Cubic La2CoFeO6 from first principles

This crystal was modelled from La2MnNiO6 (Fm-3m) by replacing Ni by Fe, then replacing Mn by Co.

Method
We optimised the atoms and lattice with plane-wave PBE in GPAW, keeping the symmetry. We then ran PBEsol (VASP) on the result. For comparison we relaxed it with the machine-learned potential PET-OMat-S.

Computing times, on virtual CPUs of a shared server
Method | k-points | One run
PBE (GPAW) | 7×7×7 | 2.4 min on 8 CPUs
PBEsol (VASP) | 7×7×7 | not given
PET-OMat-S | n/a | under 1 s on 1 CPU
One run is the wall time to compute the 10-atom cell from scratch, at fixed geometry with those k-points, plus any analysis of its bands, orbitals and charges, which differs between methods.

A machine-learned potential finds that this structure, once disturbed, distorts and gains at least 42 meV per atom. The spins were started parallel, and another order may lie lower.

Structure
The crystal is cubic (Fm-3m). Its primitive cell in JSON:
{"lattice_angstrom": [[0.0, 3.8689, 3.8689], [3.8689, 0.0, 3.8689], [3.8689, 3.8689, 0.0]], "species": ["O", "O", "O", "O", "O", "O", "Co", "Fe", "La", "La"], "fractional": [[0.7461, 0.7461, 0.2539], [0.2539, 0.7461, 0.2539], [0.7461, 0.2539, 0.2539], [0.2539, 0.2539, 0.7461], [0.7461, 0.2539, 0.7461], [0.2539, 0.7461, 0.7461], [0.5, 0.5, 0.5], [0.0, 0.0, 0.0], [0.25, 0.25, 0.25], [0.75, 0.75, 0.75]]}

Stability
At 0 K, PET-OMat-S finds it unstable, with imaginary vibration at the zone centre (down to 199i cm⁻¹).

Properties
Property | Method and value
Band gap (eV) | PBE gives 0.41, PBEsol gives 0.26
Formation energy (eV/atom) | PBE gives −2.279
Spin moment per atom (μB) | PBE gives 0.50, PBEsol gives 0.50
Volume per atom (Å³) | PBE gives 11.58, PET-OMat-S gives 11.58

In PBE the valence edge is mainly Fe d and O p; the conduction edge is mainly Co d and Fe d.

Experiment
A sample of this composition has been made, with a cell that fits R-3c (Haripriya et al., 2019).